Monoclinic PbSi7C2 from first principles

PbSi7C2 was built from SnSi7C2 (Cm; itself made from Si by substitution) by replacing Sn by Pb.

Structure relaxed by r2SCAN in the program VASP. Relaxed separately: the machine-learned potential PET-OMat-S.

Computing times, on virtual CPUs of a shared Intel Xeon server
Method | k-points | One run
r2SCAN (VASP) | 8×8×8 | not given
r2SCAN (GPAW) | 8×8×8 | 18 min on 8 CPUs
r2SCAN-L (VASP) | 8×8×8 | not given
LAK (VASP) | 8×8×8 | not given
HSE06 (VASP) | 8×8×8 | not given
PET-OMat-S | n/a | under 1 s on 1 CPU
One run is the wall time to compute the 10-atom cell from scratch, at fixed geometry with those k-points, plus any analysis of its bands, orbitals and charges, which differs between methods. HSE06 (VASP) takes its exact exchange from every second k-point along each axis.

The formation energy's elemental references include diamond-cubic C. The density of states is a broadened average over interpolated bands, and can be 20% or more from the value at the Fermi level itself.

The crystal is monoclinic (Cm). Its primitive cell in fractional coordinates:
a, b, c = 3.648, 6.327, 8.28 Å; α, β, γ = 74.14°, 102.73°, 106.76°
C 0.0225 0.3004 0.7446
C 0.1812 0.8411 0.5213
Si 0.0259 0.5213 0.5306
Si 0.5951 0.0495 0.1407
Si 0.5821 0.2984 0.8659
Si 0.1928 0.068 0.3177
Si 0.7942 0.6298 0.9586
Si 0.4054 0.4307 0.3802
Si 0.3968 0.677 0.1165
Pb 0.8039 0.9338 0.6739

At 0 K, PET-OMat-S finds no imaginary vibration in a supercell of 40 atoms. In r2SCAN it is unstable against its elements.

Formation energy (eV/atom): r2SCAN gives 0.331, PET-OMat-S gives 0.346
Volume per atom (Å³): r2SCAN gives 17.40, PET-OMat-S gives 17.61
Bulk modulus (GPa): PET-OMat-S gives 97
Density of states at E_F (states/eV per atom): r2SCAN gives 0.04

It has no band gap in r2SCAN.